Relaxed structures: Sb2Te2SeS

In Sb2Te2SeS, every Sb atom was replaced by P or Bi. Each began in the structure of Sb2Te2SeS, and the atoms and the lattice relaxed within its symmetry.

Sb2Te2SeS (P-1), relaxed in rev-vdW-DF2 (CP2K):
{"group": "P-1", "cell": {"a": 7.464, "b": 7.632, "c": 7.989, "alpha": 104.51, "beta": 102.49, "gamma": 116.13}, "sites": [["S", "2i", 0.4687, 0.188, 0.6709], ["Sb", "2i", 0.2253, 0.77, 0.0063], ["Sb", "2i", 0.2788, 0.7408, 0.4966], ["Se", "2i", 0.0495, 0.3054, 0.8242], ["Te", "2i", 0.0949, 0.2542, 0.3304], ["Te", "2i", 0.4071, 0.254, 0.1729]]}

P2Te2SeS (P-1), relaxed in r2SCAN (our DFT code):
{"group": "P-1", "cell": {"a": 7.373, "b": 7.417, "c": 7.564, "alpha": 82.96, "beta": 67.46, "gamma": 66.32}, "sites": [["P", "2i", 0.1465, 0.6412, 0.0091], ["P", "2i", 0.2012, 0.5305, 0.4663], ["S", "2i", 0.1365, 0.3127, 0.3705], ["Se", "2i", 0.2802, 0.7184, 0.1982], ["Te", "2i", 0.2512, 0.1632, 0.8572], ["Te", "2i", 0.2878, 0.8201, 0.7169]]}

P2Te2SeS (P-1), relaxed in rev-vdW-DF2 (CP2K):
{"group": "P-1", "cell": {"a": 7.151, "b": 7.304, "c": 7.443, "alpha": 67.02, "beta": 81.72, "gamma": 64.47}, "sites": [["P", "2i", 0.3785, 0.8303, 0.9982], ["P", "2i", 0.4789, 0.7909, 0.526], ["S", "2i", 0.3005, 0.1468, 0.3663], ["Se", "2i", 0.267, 0.7166, 0.8062], ["Te", "2i", 0.1766, 0.2549, 0.8555], ["Te", "2i", 0.1792, 0.7081, 0.3086]]}

Bi2Te2SeS (P-1), relaxed in r2SCAN (our DFT code):
{"group": "P-1", "cell": {"a": 7.065, "b": 7.604, "c": 8.055, "alpha": 69.1, "beta": 85.53, "gamma": 72.43}, "sites": [["Bi", "2i", 0.2272, 0.017, 0.3188], ["Bi", "2i", 0.2829, 0.4843, 0.6773], ["S", "2i", 0.4897, 0.2919, 0.4338], ["Se", "2i", 0.023, 0.2068, 0.5779], ["Te", "2i", 0.107, 0.6658, 0.9717], ["Te", "2i", 0.393, 0.833, 0.0225]]}

Bi2Te2SeS (P-1), relaxed in rev-vdW-DF2 (CP2K):
{"group": "P-1", "cell": {"a": 6.743, "b": 7.915, "c": 7.981, "alpha": 72.08, "beta": 88.88, "gamma": 71.95}, "sites": [["Bi", "2i", 0.2448, 0.0053, 0.328], ["Bi", "2i", 0.2658, 0.5002, 0.6665], ["S", "2i", 0.4643, 0.3121, 0.4119], ["Se", "2i", 0.0485, 0.1827, 0.6022], ["Te", "2i", 0.0903, 0.6708, 0.9732], ["Te", "2i", 0.4125, 0.8269, 0.0224]]}

Bi2Te2SeS (P-1), held on the lattice of Sb2Te2SeS, relaxed in PBEsol (our DFT code):
{"group": "P-1", "cell": {"a": 7.308, "b": 7.546, "c": 7.77, "alpha": 104.87, "beta": 101.78, "gamma": 116.81}, "sites": [["Bi", "2i", 0.2244, 0.7778, 0.0039], ["Bi", "2i", 0.2806, 0.7312, 0.5014], ["S", "2i", 0.4579, 0.1847, 0.6832], ["Se", "2i", 0.0636, 0.3113, 0.8128], ["Te", "2i", 0.099, 0.2358, 0.3396], ["Te", "2i", 0.4034, 0.272, 0.1616]]}

Bi2Te2SeS (P-1), held on the lattice of Sb2Te2SeS, relaxed in r2SCAN (our DFT code):
{"group": "P-1", "cell": {"a": 7.795, "b": 7.817, "c": 7.891, "alpha": 66.76, "beta": 79.15, "gamma": 61.04}, "sites": [["Bi", "2i", 0.4343, 0.784, 0.9928], ["Bi", "2i", 0.4393, 0.2745, 0.4969], ["S", "2i", 0.302, 0.1648, 0.3181], ["Se", "2i", 0.2784, 0.6691, 0.8156], ["Te", "2i", 0.1346, 0.2627, 0.8241], ["Te", "2i", 0.1414, 0.7557, 0.3271]]}

Bi2Te2SeS (P-1), held on the lattice of Sb2Te2SeS, relaxed in rev-vdW-DF2 (CP2K):
{"group": "P-1", "cell": {"a": 7.536, "b": 7.621, "c": 7.904, "alpha": 103.5, "beta": 102.34, "gamma": 116.94}, "sites": [["Bi", "2i", 0.2191, 0.7836, 0.0026], ["Bi", "2i", 0.2854, 0.7257, 0.5008], ["S", "2i", 0.458, 0.1797, 0.686], ["Se", "2i", 0.0634, 0.317, 0.8114], ["Te", "2i", 0.1016, 0.2279, 0.3428], ["Te", "2i", 0.4025, 0.2804, 0.1609]]}
